HfWSnS6 (Cm)

This crystal was derived from HfVSnS6 (Cm; itself made from SnS2 by substitution) by replacing V by W.

How was it computed?
Structure relaxed by rev-vdW-DF2 in the program VASP.

Computing times, on virtual CPUs of a shared Intel Xeon server
Method | k-points | One run
rev-vdW-DF2 (VASP) | 8×8×4 | not given
OFR2 (VASP) | 8×8×4 | not given
r2SCAN+D3(BJ) (GPAW) | 8×8×4 | 8.2 min on 8 CPUs
HSE06+D3(BJ) (VASP) | 8×8×4 | not given
One run is the wall time to compute the 9-atom cell from scratch, at fixed geometry with those k-points, plus any analysis of its bands, orbitals and charges, which differs between methods. HSE06+D3(BJ) (VASP) takes its exact exchange from every second k-point along each axis.

A machine-learned potential finds that this structure, once disturbed, distorts and gains at least 20 meV per atom. The formation energy's elemental references include the S8 molecule.

Where are the atoms?
data_HfWSnS6
_symmetry_space_group_name_H-M 'Cm'
_symmetry_Int_Tables_number 8
_cell_length_a 13.027
_cell_length_b 3.506
_cell_length_c 8.672
_cell_angle_alpha 90
_cell_angle_beta 103.32
_cell_angle_gamma 90
loop_
_atom_site_label
_atom_site_fract_x
_atom_site_fract_y
_atom_site_fract_z
S1 0.1934 0 0.1111
S2 0.798 0 0.8621
S3 0.8683 0 0.5024
S4 0.4668 0 0.1887
S5 0.5226 0 0.7963
S6 0.1548 0 0.549
W1 0.3282 0 0.6804
Sn1 0.6732 0 0.3169
Hf1 0.9947 0 0.993

Hf has 6 S at 2.52 to 2.56 Å; Sn has 6 S at 2.56 to 2.72 Å; W has 6 S at 2.28 to 2.50 Å.

What does the calculation predict?
Method | Formation energy (eV/atom) | Volume per atom (Å³)
rev-vdW-DF2 | −0.909 | 21.41

It has no band gap in rev-vdW-DF2.